Orthorhombic Zr2VW3 from first principles

Zr2VW3 was modelled from Ta2VW3 (Cmmm; itself made from TaW by substitution) by replacing Ta by Zr.

We optimised the atoms and lattice with plane-wave PBEsol in VASP, keeping the symmetry. For comparison we relaxed it with the machine-learned potential SevenNet-0.

Computing times, on virtual CPUs of a shared server
Method | k-points | One run
PBEsol (VASP) | 15×15×3 | not given
r2SCAN (GPAW) | 15×15×3 | 8.6 min on 8 CPUs
SevenNet-0 | n/a | under 1 s on 1 CPU
One run is the wall time to compute the 6-atom cell from scratch, at fixed geometry with those k-points, plus any analysis of its bands, orbitals and charges, which differs between methods.

The density of states is a broadened average over interpolated bands, and can be 20% or more from the value at the Fermi level itself.

Method | Formation energy (eV/atom) | Volume per atom (Å³) | Bulk modulus (GPa) | Density of states at E_F (states/eV per atom)
PBEsol | 0.117 | 16.70 | n/a | 1.04
SevenNet-0 | −0.008 | 17.63 | 209 | n/a

It has no band gap in PBEsol, and the states at the Fermi level are mainly W d and Zr d.

At 0 K, SevenNet-0 finds no imaginary vibration in a supercell of 24 atoms. In PBEsol it is unstable against its elements.

data_Zr2VW3
_symmetry_space_group_name_H-M 'Cmmm'
_symmetry_Int_Tables_number 65
_cell_length_a 3.166
_cell_length_b 4.629
_cell_length_c 13.677
_cell_angle_alpha 90
_cell_angle_beta 90
_cell_angle_gamma 90
loop_
_atom_site_label
_atom_site_fract_x
_atom_site_fract_y
_atom_site_fract_z
V1 0 0 0
Zr1 0 0 0.3238
W1 0 0.5 0.1472
W2 0 0.5 0.5